Relaxed structures: WMoSi2C4

In WMoSi2C4, every W atom was replaced by V or Hf. Each began in the structure of WMoSi2C4, and the atoms and the lattice relaxed within its symmetry.

WMoSi2C4 (P3m1), relaxed in LDA (Quantum ESPRESSO):
{"group": "P3m1", "cell": {"a": 3.069, "c": 10.962}, "sites": [["C", "1a", 0, 0, 0.5282], ["C", "1a", 0, 0, 0.9817], ["C", "1b", "1/3", "2/3", 0.2568], ["C", "1c", "2/3", "1/3", 0.753], ["Mo", "1b", "1/3", "2/3", 0.4344], ["Si", "1a", 0, 0, 0.6987], ["Si", "1c", "2/3", "1/3", 0.9268], ["W", "1a", 0, 0, 0.1725]]}

WMoSi2C4 (P3m1), relaxed in r2SCAN-L (VASP):
{"group": "P3m1", "cell": {"a": 3.101, "c": 11.092}, "sites": [["C", "1a", 0, 0, 0.5296], ["C", "1a", 0, 0, 0.9803], ["C", "1b", "1/3", "2/3", 0.2569], ["C", "1c", "2/3", "1/3", 0.7528], ["Mo", "1b", "1/3", "2/3", 0.4351], ["Si", "1a", 0, 0, 0.6989], ["Si", "1c", "2/3", "1/3", 0.9261], ["W", "1a", 0, 0, 0.1723]]}

WMoSi2C4 (P3m1), relaxed in HSE06 (our DFT code):
{"group": "P3m1", "cell": {"a": 3.085, "c": 11.015}, "sites": [["C", "1a", 0, 0, 0.528], ["C", "1a", 0, 0, 0.9817], ["C", "1b", "1/3", "2/3", 0.257], ["C", "1c", "2/3", "1/3", 0.7528], ["Mo", "1b", "1/3", "2/3", 0.4338], ["Si", "1a", 0, 0, 0.6989], ["Si", "1c", "2/3", "1/3", 0.9267], ["W", "1a", 0, 0, 0.1732]]}

WMoSi2C4 (P3m1), relaxed in WC (SIESTA):
{"group": "P3m1", "cell": {"a": 3.104, "c": 11.087}, "sites": [["C", "1a", 0, 0, 0.5274], ["C", "1a", 0, 0, 0.983], ["C", "1b", "1/3", "2/3", 0.2563], ["C", "1c", "2/3", "1/3", 0.753], ["Mo", "1b", "1/3", "2/3", 0.4344], ["Si", "1a", 0, 0, 0.6983], ["Si", "1c", "2/3", "1/3", 0.9268], ["W", "1a", 0, 0, 0.1728]]}

VMoSi2C4 (P3m1), relaxed in LDA (Quantum ESPRESSO):
{"group": "P3m1", "cell": {"a": 3.073, "c": 10.577}, "sites": [["C", "1a", 0, 0, 0.5227], ["C", "1a", 0, 0, 0.9911], ["C", "1b", "1/3", "2/3", 0.2383], ["C", "1c", "2/3", "1/3", 0.7563], ["Mo", "1b", "1/3", "2/3", 0.427], ["Si", "1a", 0, 0, 0.7002], ["Si", "1c", "2/3", "1/3", 0.937], ["V", "1a", 0, 0, 0.1794]]}

VMoSi2C4 (P3m1), relaxed in r2SCAN (our DFT code):
{"group": "P3m1", "cell": {"a": 3.103, "c": 10.683}, "sites": [["C", "1a", 0, 0, 0.5234], ["C", "1a", 0, 0, 0.99], ["C", "1b", "1/3", "2/3", 0.2389], ["C", "1c", "2/3", "1/3", 0.7559], ["Mo", "1b", "1/3", "2/3", 0.428], ["Si", "1a", 0, 0, 0.7002], ["Si", "1c", "2/3", "1/3", 0.9361], ["V", "1a", 0, 0, 0.1795]]}

VMoSi2C4 (P3m1), relaxed in r2SCAN-L (VASP):
{"group": "P3m1", "cell": {"a": 3.103, "c": 10.727}, "sites": [["C", "1a", 0, 0, 0.5248], ["C", "1a", 0, 0, 0.9893], ["C", "1b", "1/3", "2/3", 0.239], ["C", "1c", "2/3", "1/3", 0.7561], ["Mo", "1b", "1/3", "2/3", 0.4282], ["Si", "1a", 0, 0, 0.7004], ["Si", "1c", "2/3", "1/3", 0.9357], ["V", "1a", 0, 0, 0.1785]]}

VMoSi2C4 (P3m1), relaxed in HSE06 (our DFT code):
{"group": "P3m1", "cell": {"a": 3.084, "c": 10.662}, "sites": [["C", "1a", 0, 0, 0.5235], ["C", "1a", 0, 0, 0.991], ["C", "1b", "1/3", "2/3", 0.2377], ["C", "1c", "2/3", "1/3", 0.7566], ["Mo", "1b", "1/3", "2/3", 0.4271], ["Si", "1a", 0, 0, 0.7006], ["Si", "1c", "2/3", "1/3", 0.9363], ["V", "1a", 0, 0, 0.1793]]}

VMoSi2C4 (P3m1), relaxed in WC (SIESTA):
{"group": "P3m1", "cell": {"a": 3.113, "c": 10.694}, "sites": [["C", "1a", 0, 0, 0.5216], ["C", "1a", 0, 0, 0.9918], ["C", "1b", "1/3", "2/3", 0.2384], ["C", "1c", "2/3", "1/3", 0.7559], ["Mo", "1b", "1/3", "2/3", 0.4273], ["Si", "1a", 0, 0, 0.6997], ["Si", "1c", "2/3", "1/3", 0.9369], ["V", "1a", 0, 0, 0.1804]]}

HfMoSi2C4 (P3m1), relaxed in PBEsol (our DFT code):
{"group": "P3m1", "cell": {"a": 3.193, "c": 10.979}, "sites": [["C", "1a", 0, 0, 0.5227], ["C", "1a", 0, 0, 0.9738], ["C", "1b", "1/3", "2/3", 0.2666], ["C", "1c", "2/3", "1/3", 0.7482], ["Hf", "1a", 0, 0, 0.1767], ["Mo", "1b", "1/3", "2/3", 0.4416], ["Si", "1a", 0, 0, 0.6974], ["Si", "1c", "2/3", "1/3", 0.9249]]}

HfMoSi2C4 (P3m1), relaxed in LDA (Quantum ESPRESSO):
{"group": "P3m1", "cell": {"a": 3.169, "c": 10.927}, "sites": [["C", "1a", 0, 0, 0.5233], ["C", "1a", 0, 0, 0.9736], ["C", "1b", "1/3", "2/3", 0.2667], ["C", "1c", "2/3", "1/3", 0.7484], ["Hf", "1a", 0, 0, 0.1762], ["Mo", "1b", "1/3", "2/3", 0.4416], ["Si", "1a", 0, 0, 0.6975], ["Si", "1c", "2/3", "1/3", 0.9247]]}

HfMoSi2C4 (P3m1), relaxed in r2SCAN (our DFT code):
{"group": "P3m1", "cell": {"a": 3.212, "c": 10.982}, "sites": [["C", "1a", 0, 0, 0.5221], ["C", "1a", 0, 0, 0.9738], ["C", "1b", "1/3", "2/3", 0.2663], ["C", "1c", "2/3", "1/3", 0.7478], ["Hf", "1a", 0, 0, 0.1779], ["Mo", "1b", "1/3", "2/3", 0.4423], ["Si", "1a", 0, 0, 0.697], ["Si", "1c", "2/3", "1/3", 0.9247]]}

HfMoSi2C4 (P3m1), relaxed in r2SCAN-L (VASP):
{"group": "P3m1", "cell": {"a": 3.213, "c": 11.016}, "sites": [["C", "1a", 0, 0, 0.5231], ["C", "1a", 0, 0, 0.9735], ["C", "1b", "1/3", "2/3", 0.2664], ["C", "1c", "2/3", "1/3", 0.7481], ["Hf", "1a", 0, 0, 0.1771], ["Mo", "1b", "1/3", "2/3", 0.4423], ["Si", "1a", 0, 0, 0.697], ["Si", "1c", "2/3", "1/3", 0.9245]]}

HfMoSi2C4 (P3m1), relaxed in HSE06 (our DFT code):
{"group": "P3m1", "cell": {"a": 3.206, "c": 10.946}, "sites": [["C", "1a", 0, 0, 0.521], ["C", "1a", 0, 0, 0.9735], ["C", "1b", "1/3", "2/3", 0.268], ["C", "1c", "2/3", "1/3", 0.7474], ["Hf", "1a", 0, 0, 0.1783], ["Mo", "1b", "1/3", "2/3", 0.4426], ["Si", "1a", 0, 0, 0.697], ["Si", "1c", "2/3", "1/3", 0.9243]]}

VMoSi2C4 (P3m1), held on the lattice of WMoSi2C4, relaxed in PBEsol (our DFT code):
{"group": "P3m1", "cell": {"a": 3.088, "c": 11.022}, "sites": [["C", "1a", 0, 0, 0.5243], ["C", "1a", 0, 0, 0.9909], ["C", "1b", "1/3", "2/3", 0.2413], ["C", "1c", "2/3", "1/3", 0.7562], ["Mo", "1b", "1/3", "2/3", 0.4271], ["Si", "1a", 0, 0, 0.6994], ["Si", "1c", "2/3", "1/3", 0.935], ["V", "1a", 0, 0, 0.1778]]}

VMoSi2C4 (P3m1), held on the lattice of WMoSi2C4, relaxed in LDA (Quantum ESPRESSO):
{"group": "P3m1", "cell": {"a": 3.069, "c": 10.963}, "sites": [["C", "1a", 0, 0, 0.5245], ["C", "1a", 0, 0, 0.9909], ["C", "1b", "1/3", "2/3", 0.241], ["C", "1c", "2/3", "1/3", 0.7564], ["Mo", "1b", "1/3", "2/3", 0.4269], ["Si", "1a", 0, 0, 0.6994], ["Si", "1c", "2/3", "1/3", 0.9352], ["V", "1a", 0, 0, 0.1776]]}

VMoSi2C4 (P3m1), held on the lattice of WMoSi2C4, relaxed in r2SCAN (our DFT code):
{"group": "P3m1", "cell": {"a": 3.101, "c": 11.033}, "sites": [["C", "1a", 0, 0, 0.5248], ["C", "1a", 0, 0, 0.9896], ["C", "1b", "1/3", "2/3", 0.2411], ["C", "1c", "2/3", "1/3", 0.7559], ["Mo", "1b", "1/3", "2/3", 0.4281], ["Si", "1a", 0, 0, 0.6997], ["Si", "1c", "2/3", "1/3", 0.9347], ["V", "1a", 0, 0, 0.1781]]}

VMoSi2C4 (P3m1), held on the lattice of WMoSi2C4, relaxed in r2SCAN-L (VASP):
{"group": "P3m1", "cell": {"a": 3.101, "c": 11.092}, "sites": [["C", "1a", 0, 0, 0.5263], ["C", "1a", 0, 0, 0.9889], ["C", "1b", "1/3", "2/3", 0.2412], ["C", "1c", "2/3", "1/3", 0.7561], ["Mo", "1b", "1/3", "2/3", 0.4283], ["Si", "1a", 0, 0, 0.6999], ["Si", "1c", "2/3", "1/3", 0.9342], ["V", "1a", 0, 0, 0.1771]]}

VMoSi2C4 (P3m1), held on the lattice of WMoSi2C4, relaxed in HSE06 (our DFT code):
{"group": "P3m1", "cell": {"a": 3.085, "c": 11.016}, "sites": [["C", "1a", 0, 0, 0.5245], ["C", "1a", 0, 0, 0.9907], ["C", "1b", "1/3", "2/3", 0.2402], ["C", "1c", "2/3", "1/3", 0.7565], ["Mo", "1b", "1/3", "2/3", 0.4272], ["Si", "1a", 0, 0, 0.6998], ["Si", "1c", "2/3", "1/3", 0.9349], ["V", "1a", 0, 0, 0.1781]]}
